Relaxed structures: Hf2TiVO8

In Hf2TiVO8, every V atom was replaced by Nb, Mo or Ta. Each began in the structure of Hf2TiVO8, and the atoms and the lattice relaxed within its symmetry.

Hf2TiVO8 (P2), spin-polarized, unstable to distortion according to a learned potential, relaxed in r2SCAN (VASP):
{"group": "P2", "cell": {"a": 5.448, "b": 5.496, "c": 5.691, "beta": 118.4}, "sites": [["Hf", "1a", 0, 0.0042, 0], ["Hf", "1d", 0.5, 0.7515, 0.5], ["O", "2e", 0.1975, 0.004, 0.4168], ["O", "2e", 0.2062, 0.2594, 0.9005], ["O", "2e", 0.2905, 0.4873, 0.5912], ["O", "2e", 0.2998, 0.7423, 0.0852], ["Ti", "1c", 0.5, 0.4946, 0], ["V", "1b", 0, 0.2637, 0.5]]}

Hf2TiNbO8 (P2), spin-polarized, relaxed in PBEsol (VASP):
{"group": "P2", "cell": {"a": 5.556, "b": 5.557, "c": 5.758, "beta": 118.61}, "sites": [["Hf", "1a", 0, 0.9972, 0], ["Hf", "1d", 0.5, 0.747, 0.5], ["Nb", "1b", 0, 0.2565, 0.5], ["O", "2e", 0.2033, 0.0033, 0.415], ["O", "2e", 0.2042, 0.2565, 0.9033], ["O", "2e", 0.2946, 0.4939, 0.5951], ["O", "2e", 0.2974, 0.7459, 0.0869], ["Ti", "1c", 0.5, 0.5, 0]]}

Hf2TiTaO8 (P2), spin-polarized, relaxed in PBEsol (VASP):
{"group": "P2", "cell": {"a": 5.573, "b": 5.568, "c": 5.765, "beta": 118.79}, "sites": [["Hf", "1a", 0, 0.9971, 0], ["Hf", "1d", 0.5, 0.7455, 0.5], ["O", "2e", 0.2013, 0.2551, 0.9009], ["O", "2e", 0.2043, 0.0042, 0.4177], ["O", "2e", 0.2907, 0.4936, 0.5894], ["O", "2e", 0.2967, 0.7471, 0.0885], ["Ta", "1b", 0, 0.2551, 0.5], ["Ti", "1c", 0.5, 0.5022, 0]]}

Hf2TiTaO8 (P2), spin-polarized, relaxed in r2SCAN (VASP):
{"group": "P2", "cell": {"a": 5.571, "b": 5.603, "c": 5.761, "beta": 117.94}, "sites": [["Hf", "1a", 0, 0.9909, 0], ["Hf", "1d", 0.5, 0.7496, 0.5], ["O", "2e", 0.1963, 0.2512, 0.8957], ["O", "2e", 0.2043, 0.0068, 0.4187], ["O", "2e", 0.2871, 0.4958, 0.5859], ["O", "2e", 0.3001, 0.7515, 0.0937], ["Ta", "1b", 0, 0.2583, 0.5], ["Ti", "1c", 0.5, 0.4906, 0]]}

Hf2TiTaO8 (P2), held on the lattice of Hf2TiVO8, spin-polarized, relaxed in PBEsol (VASP):
{"group": "P2", "cell": {"a": 5.445, "b": 5.463, "c": 5.675, "beta": 118.38}, "sites": [["Hf", "1a", 0, 0.0005, 0], ["Hf", "1b", 0, 0.2561, 0.5], ["O", "2e", 0.2115, 0.2525, 0.9146], ["O", "2e", 0.2139, 0.9981, 0.4181], ["O", "2e", 0.2972, 0.5082, 0.5909], ["O", "2e", 0.299, 0.7417, 0.0957], ["Ta", "1d", 0.5, 0.7465, 0.5], ["Ti", "1c", 0.5, 0.4959, 0]]}
